Relaxed structures: RhZnSb

One point defect at a time was put into RhZnSb: Zn vacancy; Rh vacancy; Sb vacancy. The perfect cell has 24 atoms. Its lattice was held, and the atoms relaxed.

RhZnSb (F-43m), relaxed in PBEsol:
{"group": "F-43m", "cell": {"a": 6.049}, "sites": [["Rh", "4a", 0, 0, 0], ["Sb", "4c", 0.25, 0.25, 0.25], ["Zn", "4d", 0.25, 0.25, 0.75]]}

A neutral Zn vacancy in RhZnSb (F-43m), 24-atom cell, relaxed in r2SCAN:
{"group": "F-43m", "cell": {"a": 12.153}, "sites": [["Rh", "16e", 0.1225, 0.1225, 0.6225], ["Rh", "16e", 0.1252, 0.1252, 0.1252], ["Sb", "4a", 0, 0, 0], ["Sb", "4b", 0, 0, 0.5], ["Sb", "24g", 0.0017, 0.25, 0.75], ["Zn", "4c", 0.25, 0.25, 0.25], ["Zn", "24f", 0, 0, 0.2485]]}

A neutral Zn vacancy in RhZnSb (F-43m), 24-atom cell, relaxed in PBEsol:
{"group": "F-43m", "cell": {"a": 12.098}, "sites": [["Rh", "16e", 0.1225, 0.1225, 0.6225], ["Rh", "16e", 0.1253, 0.1253, 0.1253], ["Sb", "4a", 0, 0, 0], ["Sb", "4b", 0, 0, 0.5], ["Sb", "24g", 0.0023, 0.25, 0.75], ["Zn", "4c", 0.25, 0.25, 0.25], ["Zn", "24f", 0, 0, 0.2485]]}

A neutral Rh vacancy in RhZnSb (F-43m), 24-atom cell, relaxed in r2SCAN:
{"group": "F-43m", "cell": {"a": 12.153}, "sites": [["Rh", "4b", 0, 0, 0.5], ["Rh", "24g", 0.0011, 0.25, 0.25], ["Sb", "16e", 0.1216, 0.1216, 0.8784], ["Sb", "16e", 0.1249, 0.1249, 0.3751], ["Zn", "16e", 0.1221, 0.1221, 0.1221], ["Zn", "16e", 0.127, 0.127, 0.627]]}

A neutral Rh vacancy in RhZnSb (F-43m), 24-atom cell, relaxed in PBEsol:
{"group": "F-43m", "cell": {"a": 12.098}, "sites": [["Rh", "4b", 0, 0, 0.5], ["Rh", "24g", 0.0008, 0.25, 0.25], ["Sb", "16e", 0.1203, 0.1203, 0.8797], ["Sb", "16e", 0.1249, 0.1249, 0.3751], ["Zn", "16e", 0.1222, 0.1222, 0.1222], ["Zn", "16e", 0.1271, 0.1271, 0.6271]]}

A neutral Sb vacancy in RhZnSb (F-43m), 24-atom cell, relaxed in r2SCAN:
{"group": "F-43m", "cell": {"a": 12.153}, "sites": [["Rh", "16e", 0.1251, 0.1251, 0.6251], ["Rh", "16e", 0.1269, 0.1269, 0.1269], ["Sb", "4b", 0, 0, 0.5], ["Sb", "24g", 0.0009, 0.25, 0.75], ["Zn", "4c", 0.25, 0.25, 0.25], ["Zn", "4d", 0.25, 0.25, 0.75], ["Zn", "24f", 0, 0, 0.2427]]}

A neutral Sb vacancy in RhZnSb (F-43m), 24-atom cell, relaxed in PBEsol:
{"group": "F-43m", "cell": {"a": 12.098}, "sites": [["Rh", "16e", 0.1252, 0.1252, 0.6252], ["Rh", "16e", 0.1261, 0.1261, 0.1261], ["Sb", "4b", 0, 0, 0.5], ["Sb", "24g", 0, 0.25, 0.75], ["Zn", "4c", 0.25, 0.25, 0.25], ["Zn", "4d", 0.25, 0.25, 0.75], ["Zn", "24f", 0, 0, 0.2438]]}
